Relaxed structures: VSe5

In VSe5, the spins of the V atoms were started parallel, alternating in sign from one plane of V to the next, or absent. The atoms, the lattice and the sizes of the moments relaxed in each state.

VSe5 (Cmcm), spins ferromagnetic, relaxed in rev-vdW-DF2 (VASP):
{"group": "Cmcm", "cell": {"a": 3.575, "b": 13.272, "c": 12.008}, "sites": [["Se", "4c", 0, 0.1735, 0.25], ["Se", "8f", 0, 0.2863, 0.5672], ["Se", "8f", 0, 0.4277, 0.1532], ["V", "4c", 0, 0.1852, 0.75]]}

VSe5 (Cmcm), spins alternating (001) planes, relaxed in r2SCAN+D3(BJ) (VASP):
{"group": "Cmcm", "cell": {"a": 3.568, "b": 13.367, "c": 11.928}, "sites": [["Se", "4c", 0, 0.1773, 0.25], ["Se", "8f", 0, 0.284, 0.5663], ["Se", "8f", 0, 0.4303, 0.1542], ["V", "4c", 0, 0.183, 0.75]]}

VSe5 (Cmcm), spins alternating (001) planes, relaxed in rev-vdW-DF2 (VASP):
{"group": "Cmcm", "cell": {"a": 3.569, "b": 13.267, "c": 12.027}, "sites": [["Se", "4c", 0, 0.173, 0.25], ["Se", "8f", 0, 0.2866, 0.5673], ["Se", "8f", 0, 0.4274, 0.1533], ["V", "4c", 0, 0.1857, 0.75]]}

VSe5 (Cmcm), no spin, relaxed in r2SCAN+D3(BJ) (VASP):
{"group": "Cmcm", "cell": {"a": 3.441, "b": 13.314, "c": 12.177}, "sites": [["Se", "4c", 0, 0.1672, 0.25], ["Se", "8f", 0, 0.2889, 0.5664], ["Se", "8f", 0, 0.4237, 0.1564], ["V", "4c", 0, 0.1941, 0.75]]}

VSe5 (Cmcm), no spin, relaxed in rev-vdW-DF2 (VASP):
{"group": "Cmcm", "cell": {"a": 3.445, "b": 13.242, "c": 12.261}, "sites": [["Se", "4c", 0, 0.1624, 0.25], ["Se", "8f", 0, 0.2917, 0.5665], ["Se", "8f", 0, 0.4211, 0.1553], ["V", "4c", 0, 0.1967, 0.75]]}
